HfMgB4 (P6/mmm)

HfMgB4 was modelled from MgB2 (P6/mmm) by making a 1 + 1 superlattice of Mg and Hf (0001) planes.

Structure relaxed by PBEsol in our DFT code. Relaxed separately: the machine-learned potential MACE-MPA-0.

Computing times, on virtual CPUs of a shared AMD EPYC server
Method | k-points | One run
PBEsol (our DFT code) | 15×15×6 | 21 s on 1 CPU
r2SCAN (our DFT code) | 15×15×6 | 26 s on 1 CPU
OFR2 (VASP) | 15×15×6 | not given
HSE06 (our DFT code) | 14×14×6 | 28 s on 6 CPUs
HSE12s (our DFT code) | 14×14×6 | 26 s on 6 CPUs
RPA@r2SCAN (VASP) | n/a | not given
MACE-MPA-0 | n/a | under 1 s on 1 CPU
One run is the wall time to compute the 6-atom cell from scratch, at fixed geometry with those k-points, plus any analysis of its bands, orbitals and charges, which differs between methods. The RPA's time for a cell covers about twenty starts of its program, on the primitive cell and several k-meshes, which count as one run.

The plasma energy is the unscreened one, from the bands' slopes on the Fermi surface, which was sampled on a fine grid of its own, and not on the k-mesh. It is not the plasmon's energy, which is shifted by transitions between bands. Among metals that have been measured, Drude fits to optical data mostly come within 10% of such values for simple and noble metals. They are up to about 40% lower for transition metals and their compounds, and lower still for strongly correlated ones. The mean over directions is a root mean square. Spin-orbit coupling can matter with Hf: in tests on metals with 5d elements, it lowered the plasma energy by 5% typically and 17% at most. The resistivity is only the part that phonons cause in a perfect, ordered crystal, by the Boltzmann equation with harmonic phonons and no thermal expansion. ABINIT's is scaled to our DFT code's PBEsol plasma energy. In tests, half of 74 compounds measured 1.1 to 2 times r2SCAN's value, or 1.2 to 2.1 times PBEsol's, in part from their defects. A quarter measured more, carbides often several times as much, and a few about a third less than was computed. Spin-orbit coupling is left out, and can matter with Hf: in tests with Ta, W, Re, Ir and Pt, leaving it out put the resistivity 4 to 36% low. The mean over directions is the inverse of the mean conductivity, and is near a polycrystal's value.

{"space_group": "P6/mmm (No. 191)", "abc_angstrom": [3.101, 3.101, 7.001], "angles": [90, 90, 120], "sites": [["B", "4h", 0.3333, 0.6667, 0.2447], ["Hf", "1a", 0, 0, 0], ["Mg", "1b", 0, 0, 0.5]]}

Formation energy (eV/atom): PBEsol gives −0.574, MACE-MPA-0 gives −0.580
Volume per atom (Å³): PBEsol gives 9.72, MACE-MPA-0 gives 9.68
Resistivity from phonons at 300 K (mean over directions), in μΩ cm: PBEsol gives 7.06
Drude plasma energy (mean over directions), in eV: PBEsol gives 4.73

It has no band gap in PBEsol, and the states at the Fermi level are mainly B p and Hf d. It has none in HSE06 or HSE12s either.

At 0 K, PBEsol finds no imaginary vibration in a supercell of 300 atoms. The RPA's numerical error is about 5 meV per atom in a crystal with a clear gap and 15 in one without, or at times three times that, so it doesn't resolve smaller differences. In RPA@r2SCAN (VASP), at the PBEsol geometry and so with some strain energy, this crystal's formation energy from the elements is −0.568 eV/atom.